Relaxed structures: InCu3O2

Films of InCu3O2 with (0001) faces were cut to different thicknesses. Each has the bulk's composition, and bare surfaces. Indices refer to the conventional cell of the ordered crystal (R-3m). The in-plane lattice was held at the bulk's, and all atoms relaxed.

The (0001) surface of InCu3O2 (R-3m), 13.0 Å film, relaxed in PBEsol (VASP):
24
Lattice="5.7399 0 0 -2.8699 4.9709 0 0 0 24.3208" pbc="T T F"
O 0 0 6.863
In 2.87 1.657 6.976
Cu 0 1.619 7.695
Cu -1.468 4.161 7.695
Cu 1.468 4.161 7.695
O 0 3.314 8.389
O 2.87 1.657 9.337
Cu 1.412 0.815 10.08
Cu 4.328 0.815 10.08
Cu 2.87 3.341 10.08
O 0 0 10.941
In 0 3.314 10.885
In 0 0 13.435
O 0 3.314 13.38
Cu -1.412 2.499 14.241
Cu 1.412 2.499 14.241
Cu 0 4.944 14.241
O 2.87 1.657 14.984
O 0 0 15.932
Cu 0 1.695 16.626
Cu -1.402 4.124 16.626
Cu 1.402 4.124 16.626
In 2.87 1.657 17.344
O 0 3.314 17.458
